Relaxed structures: RhPd2

The outermost plane of Pd on both faces of a (0001) film of RhPd2 was replaced by Ni, Cu or Pt. The film has 6 atoms in its cell. They relaxed, at the in-plane lattice that an earlier step gave it.

A (0001) film of RhPd2, about 14 Å thick ({111} on the underlying cubic axes), relaxed in PBE:
6
Lattice="2.7653 0 0 -1.3827 2.3948 0 0 0 24.1841" pbc="T T F"
Pd 0 1.597 6.506
Rh 0 0 8.735
Pd 1.383 0.798 10.942
Pd 0 1.597 13.242
Rh 0 0 15.449
Pd 1.383 0.798 17.678

A (0001) film of RhPd2, about 14 Å thick ({111} on the underlying cubic axes), with Ni for the outermost Pd, spin-polarized, relaxed in PBE:
6
Lattice="2.7653 0 0 -1.3827 2.3948 0 0 0 24.1933" pbc="T T F"
Ni 0 1.597 6.703
Rh 0 0 8.67
Pd 1.383 0.798 10.937
Pd 0 1.597 13.256
Rh 0 0 15.523
Ni 1.383 0.798 17.49

A (0001) film of RhPd2, about 14 Å thick ({111} on the underlying cubic axes), with Cu for the outermost Pd, spin-polarized, relaxed in PBE:
6
Lattice="2.7653 0 0 -1.3827 2.3948 0 0 0 24.1933" pbc="T T F"
Cu 0 1.597 6.653
Rh 0 0 8.706
Pd 1.383 0.798 10.939
Pd 0 1.597 13.254
Rh 0 0 15.488
Cu 1.383 0.798 17.54

A (0001) film of RhPd2, about 14 Å thick ({111} on the underlying cubic axes), with Pt for the outermost Pd, spin-polarized, relaxed in PBE:
6
Lattice="2.7653 0 0 -1.3827 2.3948 0 0 0 24.1933" pbc="T T F"
Pt 0 1.597 6.485
Rh 0 0 8.735
Pd 1.383 0.798 10.945
Pd 0 1.597 13.249
Rh 0 0 15.459
Pt 1.383 0.798 17.708
